Relaxed structures: Sn2CGe

Films of Sn2CGe with (11-20) faces were cut to different thicknesses. Each has the bulk's composition, and bare surfaces. Indices refer to the conventional cell of the ordered crystal (R3m). The in-plane lattice was held at the bulk's, and all atoms relaxed.

Sn2CGe (R3m), relaxed in LDA (GPAW):
{"group": "R3m", "cell": {"a": 3.859, "c": 19.658}, "sites": [["C", "3a", 0, 0, 0.0001], ["Ge", "3a", 0, 0, 0.5032], ["Sn", "3a", 0, 0, 0.1108], ["Sn", "3a", 0, 0, 0.6359]]}

The (11-20) surface of Sn2CGe (R3m), 3.9 Å film, relaxed in LDA (GPAW):
8
Lattice="6.9209 0.0017 0 -2.1538 6.3284 0 0 0 14.9355" pbc="T T F"
Ge 3.299 0.121 5.859
C 5.611 3.291 6.979
Sn 3.766 2.353 7.207
Sn -0.873 5.314 7.202
Sn 0.204 2.149 7.734
Sn 2.689 5.517 7.729
C 6.688 0.127 7.956
Ge 2.222 3.285 9.076

The (11-20) surface of Sn2CGe (R3m), 5.8 Å film, relaxed in LDA (GPAW):
12
Lattice="6.9209 0.0017 0 -2.1538 6.3284 0 0 0 16.871" pbc="T T F"
Ge 1.384 6.088 5.947
Sn 3.904 2.394 6.594
Sn -1.218 5.348 6.782
C 5.562 3.34 7.722
C 6.766 0.02 8.436
Sn 0.28 2.066 8.436
Ge 2.372 3.41 8.436
Sn 2.418 6.056 8.436
C 5.562 3.34 9.149
Sn -1.218 5.348 10.089
Sn 3.904 2.394 10.277
Ge 1.384 6.088 10.924

The (11-20) surface of Sn2CGe (R3m), 7.7 Å film, relaxed in LDA (GPAW):
16
Lattice="6.9209 0.0017 0 -2.1538 6.3284 0 0 0 18.8065" pbc="T T F"
Ge 1.42 6.076 5.781
Sn 3.849 2.245 6.662
C 5.618 3.306 7.001
Sn -0.963 5.384 6.989
Sn 2.588 5.799 8.223
C 6.829 0.097 8.415
Ge 2.282 3.244 8.445
Sn -0.171 2.334 8.506
Sn -1.248 5.498 10.301
Ge 3.359 0.079 10.362
C 5.752 3.261 10.391
Sn 3.664 2.634 10.584
C 6.695 0.142 11.805
Sn 0.114 2.22 11.818
Sn 2.773 5.409 12.144
Ge 2.497 2.912 13.025
